Crystal record: Sn9Si7 (P3m1)

Sn9Si7 was derived from Ge9Si7 (P3m1; itself made from Ge by substitution) by replacing Ge by Sn.

How was it computed?
r2SCAN: meta-GGA DFT (VASP), gave the structure
SevenNet-l3i5: machine-learned potential, relaxed for itself

Computing times, on virtual CPUs of a shared AMD EPYC server
Method | k-points | One run
r2SCAN (VASP) | 9×9×1 | not given
r2SCAN (GPAW) | 9×9×1 | 8.2 min on 8 CPUs
OFR2 (VASP) | 9×9×1 | not given
LAK (VASP) | 9×9×1 | not given
HSE06 (VASP) | 8×8×1 | not given
SevenNet-l3i5 | n/a | under 1 s on 1 CPU
One run is the wall time to compute the 16-atom cell from scratch, at fixed geometry with those k-points, plus any analysis of its bands, orbitals and charges, which differs between methods. HSE06 (VASP) takes its exact exchange from every second k-point along each axis.

The density of states is a broadened average over interpolated bands, and can be 20% or more from the value at the Fermi level itself.

Where are the atoms?
Trigonal, P3m1 (No. 156), with a = 4.275 Å, c = 28.378 Å
Si 1a (0, 0, 0.6951), 1a (0, 0, 0.5494), 1b (1/3, 2/3, 0.5718), 1a (0, 0, 0.2870), 1a (0, 0, 0.2042), 1a (0, 0, 0.0584), 1b (1/3, 2/3, 0.1816)
Sn 1a (0, 0, 0.7860), 1a (0, 0, 0.9675), 1c (2/3, 1/3, 0.8275), 1b (1/3, 2/3, 0.6646), 1c (2/3, 1/3, 0.9261), 1a (0, 0, 0.4581), 1c (2/3, 1/3, 0.3170), 1b (1/3, 2/3, 0.0889), 1c (2/3, 1/3, 0.4167)

What is known of its stability?
At 0 K, SevenNet-l3i5 finds no imaginary vibration in a supercell of 64 atoms. In r2SCAN it is unstable against its elements.

What does the calculation predict?
Property | r2SCAN | SevenNet-l3i5
Formation energy (eV/atom) | 0.200 | 0.176
Volume per atom (Å³) | 28.07 | 28.70
Bulk modulus (GPa) | n/a | 51
Density of states within 0.4 eV of E_F (states/eV per atom) | 0.14 | n/a

It has no band gap in r2SCAN, and the states at the Fermi level are mainly Sn p, Si s and Si p. It has none in HSE06 either.